Relaxed structures: Ga2AlAs3

One point defect at a time was put into Ga2AlAs3: Ga-on-Al antisite; Ga vacancy; As-on-Ga antisite. The perfect cell has 30 atoms. Its lattice was held, and the atoms relaxed.

A neutral As-on-Ga antisite in Ga2AlAs3 (Imm2), 30-atom cell, relaxed in PBEsol (GPAW):
30
Lattice="6.0368 -6.0407 2.8392 -6.0368 -6.0407 2.8392 0 -8.0542 -5.6785" pbc="T T T"
Al -0.007 -8.039 -5.65
Ga -1.991 -10.074 -2.873
Ga -2.011 -14.081 -2.807
Ga 2.017 -10.084 -2.827
As -4.019 -10.178 -1.497
As -4.03 -14.127 -1.412
As 0.015 -14.082 -1.406
As 4.014 -14.08 -1.417
As -0.007 -10.065 -1.422
As 4.043 -10.056 -1.432
As 0.006 -6.046 -1.423
Al -0.005 -16.11 -0.029
Ga -4.019 -12.121 0
Al -0.007 -12.067 -0.012
Ga 4.038 -12.062 -0.013
As -4.036 -8.056 -0.002
Al 0.008 -8.056 -0.014
Ga 3.999 -8.055 0
Al 0.001 -4.054 0.004
As -2.008 -12.089 1.413
As 2.013 -11.965 1.361
As 1.996 -8.035 1.418
As -2.001 -4.047 1.413
As 2.01 -4.023 1.412
As -1.928 -8.053 1.482
As 5.932 -8.053 1.511
Ga -2.01 -10.094 2.848
Ga 2.012 -6.024 2.83
Ga 2.013 -10.027 2.857
As -0.002 -10.079 4.268
